Relaxed structures from a DFT study of interstitial Mg in Si (Fd-3m)

They can include metastable forms, forms that only their symmetry keeps from distorting, and reference structures, such as a clean host or a free molecule. Many lattices were held, and may come from another functional.

A supercell with the defect (1 Mg and 64 Si atoms, charge +2), relaxed in r2SCAN:
65
Lattice="0 0 10.8796 0 -10.8796 0 10.8796 0 0" pbc="T T T"
Si 6.11 -10.215 0.695
Si 3.409 -7.465 0.695
Si 0.695 -4.751 0.695
Si 6.104 -4.744 0.67
Si 3.416 -2.056 0.671
Si 8.824 -2.049 0.695
Si 0.761 -10.281 0.761
Si 8.758 -7.398 0.762
Si 4.76 -8.84 2.04
Si 2.046 -6.114 2.046
Si 4.76 -3.4 2.046
Si 10.199 -3.4 2.04
Si 7.474 -0.686 2.046
Si 10.199 -8.84 2.09
Si 7.415 -6.055 2.105
Si 2.105 -0.745 2.105
Si 3.416 -10.19 3.416
Si 8.824 -10.215 3.409
Si 0.695 -7.465 3.409
Si 6.103 -7.489 3.416
Si 3.402 -4.757 3.402
Si 8.849 -4.744 3.416
Si 0.67 -2.056 3.416
Si 6.117 -2.042 3.402
Si 2.04 -8.84 4.76
Si 7.48 -8.84 4.76
Si 4.76 -6.113 4.76
Si 10.199 -6.12 4.76
Si 2.046 -3.4 4.76
Si 7.473 -3.4 4.76
Si 4.76 -0.687 4.76
Si 10.199 -0.68 4.76
Si 0.695 -10.215 6.11
Si 6.103 -10.19 6.104
Si 3.416 -7.489 6.104
Si 8.824 -7.465 6.11
Si 6.117 -4.758 6.117
Si 0.67 -4.744 6.104
Si 8.849 -2.056 6.104
Si 3.402 -2.042 6.117
Si 10.199 -8.84 7.429
Si 2.105 -6.055 7.415
Si 7.414 -0.745 7.415
Si 4.76 -8.84 7.48
Si 7.474 -6.114 7.474
Si 4.76 -3.4 7.473
Si 10.199 -3.4 7.48
Si 2.045 -0.686 7.474
Si 8.758 -10.281 8.758
Si 3.409 -10.215 8.824
Si 6.11 -7.465 8.824
Si 0.761 -7.398 8.758
Si 8.824 -4.751 8.824
Si 3.416 -4.744 8.849
Si 6.103 -2.056 8.849
Si 0.695 -2.049 8.824
Si 2.09 -8.84 10.2
Si 7.429 -8.84 10.2
Mg 10.199 -8.84 10.199
Si 4.76 -6.12 10.2
Si 10.199 -6.069 10.2
Si 2.04 -3.4 10.2
Si 7.48 -3.4 10.2
Si 4.76 -0.68 10.2
Si 10.199 -0.731 10.2

A supercell with the defect (1 Mg and 216 Si atoms, charge +2), relaxed in r2SCAN:
217
Lattice="0 0 16.3194 0 -16.3194 0 16.3194 0 0" pbc="T T T"
Si 11.542 -15.656 0.697
Si 6.126 -15.641 0.681
Si 3.417 -12.903 0.696
Si 8.833 -12.918 0.681
Si 0.696 -10.182 0.697
Si 6.123 -10.195 0.683
Si 11.535 -10.174 0.67
Si 3.404 -7.477 0.683
Si 8.834 -7.474 0.679
Si 14.278 -7.473 0.681
Si 0.681 -4.766 0.681
Si 6.125 -4.765 0.678
Si 11.555 -4.763 0.683
Si 3.424 -2.064 0.667
Si 14.263 -2.057 0.696
Si 8.837 -2.044 0.683
Si 0.763 -15.723 0.762
Si 14.193 -12.833 0.766
Si 4.771 -14.281 2.043
Si 10.187 -14.276 2.044
Si 2.047 -11.551 2.048
Si 7.478 -11.556 2.043
Si 4.762 -8.837 2.041
Si 10.186 -8.826 2.048
Si 15.636 -8.827 2.044
Si 2.042 -6.12 2.042
Si 7.479 -6.119 2.043
Si 12.916 -6.118 2.043
Si 4.771 -3.411 2.047
Si 10.197 -3.402 2.041
Si 15.641 -3.411 2.043
Si 7.48 -0.682 2.042
Si 12.911 -0.687 2.048
Si 15.638 -14.278 2.096
Si 12.845 -11.485 2.114
Si 2.111 -0.751 2.11
Si 14.262 -15.656 3.417
Si 3.423 -15.629 3.422
Si 8.836 -15.643 3.404
Si 0.696 -12.902 3.417
Si 6.123 -12.916 3.404
Si 11.535 -12.929 3.425
Si 3.407 -10.192 3.407
Si 8.835 -10.196 3.403
Si 14.289 -10.174 3.425
Si 0.683 -7.476 3.404
Si 6.12 -7.479 3.401
Si 11.556 -7.475 3.403
Si 3.402 -4.764 3.402
Si 8.838 -4.76 3.401
Si 14.276 -4.763 3.404
Si 0.67 -2.063 3.422
Si 6.124 -2.042 3.402
Si 11.552 -2.047 3.407
Si 2.042 -14.281 4.771
Si 7.479 -14.279 4.762
Si 12.916 -14.276 4.772
Si 4.762 -11.558 4.763
Si 10.186 -11.551 4.773
Si 15.636 -11.555 4.772
Si 2.04 -8.837 4.763
Si 7.477 -8.836 4.763
Si 12.911 -8.826 4.773
Si 4.761 -6.12 4.762
Si 10.196 -6.117 4.763
Si 15.639 -6.119 4.762
Si 2.046 -3.411 4.771
Si 7.48 -3.401 4.762
Si 12.918 -3.402 4.763
Si 4.771 -0.686 4.771
Si 10.197 -0.68 4.763
Si 15.641 -0.682 4.771
Si 0.681 -15.641 6.125
Si 6.125 -15.64 6.124
Si 11.555 -15.643 6.123
Si 3.404 -12.916 6.123
Si 8.834 -12.92 6.125
Si 14.278 -12.918 6.126
Si 0.683 -10.195 6.123
Si 6.12 -10.198 6.121
Si 11.556 -10.196 6.125
Si 3.402 -7.479 6.12
Si 8.839 -7.479 6.121
Si 14.28 -7.474 6.125
Si 0.68 -4.765 6.124
Si 6.121 -4.761 6.12
Si 11.558 -4.76 6.121
Si 3.403 -2.043 6.122
Si 8.839 -2.042 6.12
Si 14.276 -2.044 6.123
Si 4.762 -14.279 7.479
Si 10.197 -14.279 7.48
Si 15.639 -14.279 7.48
Si 2.042 -11.557 7.479
Si 7.479 -11.556 7.48
Si 12.916 -11.556 7.481
Si 4.761 -8.837 7.479
Si 10.196 -8.836 7.482
Si 15.639 -8.837 7.48
Si 2.042 -6.12 7.479
Si 7.479 -6.119 7.48
Si 12.916 -6.119 7.48
Si 4.762 -3.402 7.48
Si 10.197 -3.401 7.479
Si 15.639 -3.402 7.479
Si 2.043 -0.683 7.479
Si 7.48 -0.682 7.479
Si 12.917 -0.682 7.479
Si 3.405 -15.644 8.835
Si 8.836 -15.64 8.835
Si 14.279 -15.641 8.833
Si 0.681 -12.919 8.833
Si 6.125 -12.921 8.835
Si 11.555 -12.916 8.836
Si 3.402 -10.198 8.835
Si 8.838 -10.198 8.839
Si 14.276 -10.195 8.836
Si 0.68 -7.476 8.835
Si 6.121 -7.479 8.838
Si 11.558 -7.479 8.839
Si 3.403 -4.762 8.837
Si 8.839 -4.761 8.838
Si 14.281 -4.765 8.835
Si 0.685 -2.045 8.835
Si 6.122 -2.043 8.837
Si 11.558 -2.042 8.835
Si 2.043 -14.278 10.187
Si 7.48 -14.279 10.197
Si 12.917 -14.281 10.188
Si 4.771 -11.553 10.188
Si 10.197 -11.558 10.197
Si 15.641 -11.557 10.188
Si 2.046 -8.828 10.188
Si 7.48 -8.837 10.198
Si 12.918 -8.837 10.197
Si 4.762 -6.119 10.197
Si 10.197 -6.12 10.198
Si 15.639 -6.12 10.197
Si 2.042 -3.403 10.196
Si 7.479 -3.402 10.197
Si 12.913 -3.411 10.188
Si 4.763 -0.681 10.196
Si 10.188 -0.686 10.188
Si 15.638 -0.683 10.187
Si 0.699 -15.658 11.54
Si 11.537 -15.629 11.536
Si 3.424 -12.932 11.535
Si 14.263 -12.903 11.542
Si 0.669 -10.177 11.536
Si 14.292 -2.064 11.535
Si 3.409 -2.049 11.55
Si 6.125 -15.644 11.554
Si 8.837 -12.916 11.555
Si 6.124 -10.198 11.557
Si 11.552 -10.192 11.552
Si 3.403 -7.477 11.556
Si 8.839 -7.479 11.557
Si 14.276 -7.477 11.555
Si 0.685 -4.765 11.554
Si 6.122 -4.762 11.556
Si 11.558 -4.764 11.557
Si 8.837 -2.043 11.556
Si 2.111 -11.49 12.848
Si 12.85 -0.751 12.848
Si 4.773 -14.278 12.916
Si 10.188 -14.281 12.917
Si 15.641 -14.281 12.863
Si 7.48 -11.557 12.917
Si 12.911 -11.551 12.912
Si 4.771 -8.828 12.913
Si 10.197 -8.837 12.919
Si 15.641 -8.828 12.917
Si 2.043 -6.12 12.917
Si 7.48 -6.12 12.917
Si 12.917 -6.12 12.917
Si 4.763 -3.403 12.918
Si 10.188 -3.411 12.913
Si 15.638 -3.413 12.916
Si 2.05 -0.69 12.91
Si 7.48 -0.683 12.917
Si 14.197 -15.723 14.196
Si 0.763 -12.837 14.196
Si 3.419 -15.658 14.26
Si 8.834 -15.641 14.278
Si 6.126 -12.919 14.278
Si 11.542 -12.902 14.263
Si 3.423 -10.177 14.29
Si 8.836 -10.195 14.276
Si 14.262 -10.182 14.263
Si 0.681 -7.474 14.278
Si 6.125 -7.476 14.279
Si 11.555 -7.476 14.276
Si 3.405 -4.765 14.275
Si 8.836 -4.765 14.279
Si 14.279 -4.766 14.278
Si 0.699 -2.059 14.26
Si 11.537 -2.063 14.29
Si 6.125 -2.045 14.275
Si 2.096 -14.281 15.638
Si 7.479 -14.279 15.64
Si 12.863 -14.278 15.64
Mg 15.638 -14.278 15.641
Si 4.771 -11.557 15.637
Si 10.187 -11.555 15.643
Si 15.638 -11.504 15.64
Si 2.042 -8.828 15.637
Si 7.479 -8.837 15.64
Si 12.916 -8.827 15.643
Si 4.762 -6.12 15.639
Si 10.197 -6.119 15.64
Si 15.639 -6.119 15.64
Si 2.043 -3.413 15.641
Si 7.48 -3.402 15.639
Si 12.917 -3.411 15.637
Si 4.773 -0.683 15.641
Si 10.188 -0.682 15.637
Si 15.641 -0.736 15.638

A supercell with the defect (1 Mg and 64 Si atoms, charge +2), relaxed in HSE06 with r2SCAN's correction to the forces for the k-mesh:
65
Lattice="0 0 10.8634 0 -10.8634 0 10.8634 0 0" pbc="T T T"
Si 6.102 -10.2 0.693
Si 3.405 -7.454 0.693
Si 0.695 -4.744 0.693
Si 6.095 -4.737 0.667
Si 3.412 -2.054 0.668
Si 8.812 -2.047 0.693
Si 0.762 -10.268 0.759
Si 8.745 -7.387 0.759
Si 4.752 -8.825 2.037
Si 2.042 -6.103 2.043
Si 4.752 -3.393 2.044
Si 10.183 -3.393 2.037
Si 7.461 -0.684 2.043
Si 10.183 -8.825 2.087
Si 7.401 -6.043 2.104
Si 2.102 -0.744 2.104
Si 3.412 -10.175 3.41
Si 8.812 -10.2 3.402
Si 0.695 -7.454 3.402
Si 6.095 -7.479 3.409
Si 3.398 -4.751 3.396
Si 8.837 -4.737 3.409
Si 0.67 -2.054 3.41
Si 6.109 -2.04 3.396
Si 2.035 -8.825 4.754
Si 7.468 -8.825 4.753
Si 4.752 -6.103 4.753
Si 10.183 -6.11 4.753
Si 2.042 -3.393 4.753
Si 7.461 -3.393 4.753
Si 4.751 -0.684 4.753
Si 10.183 -0.677 4.754
Si 0.695 -10.2 6.1
Si 6.095 -10.175 6.093
Si 3.412 -7.479 6.093
Si 8.812 -7.454 6.1
Si 6.109 -4.751 6.107
Si 0.67 -4.737 6.093
Si 8.837 -2.054 6.093
Si 3.398 -2.039 6.107
Si 10.183 -8.825 7.419
Si 2.102 -6.042 7.403
Si 7.4 -0.744 7.403
Si 4.751 -8.825 7.47
Si 7.461 -6.103 7.463
Si 4.751 -3.393 7.462
Si 10.183 -3.393 7.47
Si 2.041 -0.683 7.464
Si 8.745 -10.268 8.743
Si 0.762 -7.387 8.742
Si 3.404 -10.2 8.81
Si 6.102 -7.454 8.81
Si 3.412 -4.737 8.835
Si 8.812 -4.745 8.81
Si 6.095 -2.054 8.835
Si 0.695 -2.046 8.81
Si 2.085 -8.825 10.185
Si 7.417 -8.825 10.185
Mg 10.184 -8.826 10.184
Si 4.752 -6.11 10.185
Si 10.183 -6.059 10.185
Si 2.035 -3.393 10.185
Si 7.468 -3.394 10.185
Si 4.751 -0.677 10.185
Si 10.183 -0.727 10.185

A supercell with the defect (1 Mg and 64 Si atoms, charge +2), relaxed in PBEsol with r2SCAN's correction to the forces for the k-mesh:
65
Lattice="0 0 10.8716 0 -10.8716 0 10.8716 0 0" pbc="T T T"
Si 6.108 -10.207 0.693
Si 3.406 -7.46 0.693
Si 0.695 -4.749 0.693
Si 6.098 -4.739 0.666
Si 3.416 -2.057 0.665
Si 8.819 -2.047 0.693
Si 0.767 -10.279 0.764
Si 8.746 -7.387 0.766
Si 4.755 -8.832 2.036
Si 2.043 -6.108 2.045
Si 4.755 -3.396 2.046
Si 10.191 -3.396 2.036
Si 7.467 -0.684 2.045
Si 10.191 -8.832 2.086
Si 7.4 -6.041 2.112
Si 2.109 -0.75 2.109
Si 3.415 -10.181 3.413
Si 8.819 -10.207 3.404
Si 0.695 -7.46 3.404
Si 6.098 -7.487 3.414
Si 3.4 -4.754 3.398
Si 8.846 -4.739 3.414
Si 0.668 -2.056 3.413
Si 6.114 -2.041 3.398
Si 2.035 -8.832 4.756
Si 7.475 -8.832 4.757
Si 4.755 -6.107 4.757
Si 10.191 -6.116 4.757
Si 2.044 -3.396 4.757
Si 7.466 -3.396 4.757
Si 4.755 -0.685 4.757
Si 10.191 -0.676 4.756
Si 0.695 -10.207 6.106
Si 6.098 -10.181 6.096
Si 3.416 -7.487 6.096
Si 8.819 -7.46 6.106
Si 6.113 -4.754 6.112
Si 0.669 -4.739 6.096
Si 8.846 -2.057 6.096
Si 3.4 -2.041 6.112
Si 10.191 -8.832 7.427
Si 2.109 -6.043 7.403
Si 7.402 -0.75 7.403
Si 4.755 -8.832 7.477
Si 7.467 -6.108 7.469
Si 4.755 -3.396 7.468
Si 10.191 -3.396 7.477
Si 2.043 -0.684 7.469
Si 8.747 -10.279 8.745
Si 0.767 -7.388 8.745
Si 3.406 -10.207 8.817
Si 6.108 -7.46 8.817
Si 3.415 -4.739 8.843
Si 8.819 -4.749 8.817
Si 6.098 -2.056 8.843
Si 0.695 -2.047 8.817
Si 2.084 -8.832 10.193
Si 7.426 -8.832 10.193
Mg 10.191 -8.832 10.192
Si 4.755 -6.116 10.192
Si 10.191 -6.067 10.193
Si 2.035 -3.396 10.192
Si 7.475 -3.396 10.192
Si 4.755 -0.676 10.192
Si 10.191 -0.725 10.193
